Computed properties of TiFeO3 (Amm2)

TiFeO3 was built from BiFeO3 (Pm) by replacing Bi by Ti.

How was it computed?
We optimised the atoms and lattice with plane-wave r2SCAN in our DFT code, keeping the symmetry. For comparison we relaxed it with PBEsol (our DFT code) and the machine-learned potential CHGNet 0.3.0.

Computing times, on virtual CPUs of a shared AMD EPYC server
Method | k-points | One run
r2SCAN (our DFT code) | 10×10×8 | 3 min on 1 CPU
PBEsol (our DFT code) | 10×10×8 | 98 s on 1 CPU
TM (VASP) | 10×10×8 | not given
LAK (VASP) | 10×10×8 | not given
HSE06 (our DFT code) | 10×10×8 | 1.7 min on 8 CPUs
HSEsol (our DFT code) | 10×10×8 | 76 s on 8 CPUs
CHGNet 0.3.0 | n/a | under 1 s on 1 CPU
PBEsol+DMFT (w2dynamics) | 14×12×12 | not given
One run is the wall time to compute the 5-atom cell from scratch, at fixed geometry with those k-points, plus any analysis of its bands, orbitals and charges, which differs between methods. DMFT's k-points and times are for primitive cells, which can have fewer atoms, and one run covers its bands and all the iterations of its loop.

The cell's proportions changed by 49% as it relaxed. r2SCAN often misses the gap of magnetic compounds like this one. Bulk TiFeO3 was computed with parallel spins. At its relaxed geometry under PBEsol, the lower of two antiparallel starts ends within 15 meV per magnetic atom, so the true order is left open. A review of the runs doubts the band gap from r2SCAN (our DFT code), as the run may have ended in a false, metastable or unconverged electronic or spin state.

Where are the atoms?
The crystal is orthorhombic (Amm2). Its primitive cell in extended XYZ format, in Å:
5
Lattice="3.7406 0 -0.5509 0 3.0145 0 -1.1231 0 5.3489" pbc="T T T"
O 1.585 0 0.414
O 2.104 1.507 3.934
O -0.128 1.507 1.753
Fe 1.825 1.507 2.04
Ti 3.402 0 -0.228

What does the calculation predict?
Formation energy (eV/atom): r2SCAN gives −2.457, PBEsol gives −2.186
Spin moment per atom (μB): r2SCAN gives 0.80, PBEsol gives 0.80
Volume per atom (Å³): r2SCAN gives 11.69, PBEsol gives 11.39, CHGNet 0.3.0 gives 12.24
Bulk modulus (GPa): PBEsol gives 170

It has no band gap in r2SCAN, and the states at the Fermi level are mainly Ti d and Fe d. Dynamical mean-field theory (PBEsol+DMFT in w2dynamics; U = 7.2 eV and J = 0.82 eV on Fe d; U = 4.6 eV and J = 0.57 eV on Ti d; a static U of 8 eV on O p) describes the paramagnet at 600 K. Such results depend on U and J, and a gap is typically 0.6 eV off. The paramagnet is an insulator, whose states are 90% Fe and Ti d just below the gap and 90% just above. It has a gap of about 1.3 eV and unscreened d moments of up to 3.8 μB.

What has been measured?
A sample of this composition has been made, with a cell that fits R-3 (quoted by Iida et al., 2022).

What is known of its stability?
At 0 K, r2SCAN finds no imaginary vibration at the zone centre, though CHGNet 0.3.0 finds it unstable, with imaginary vibration at the zone centre (down to 64i cm⁻¹).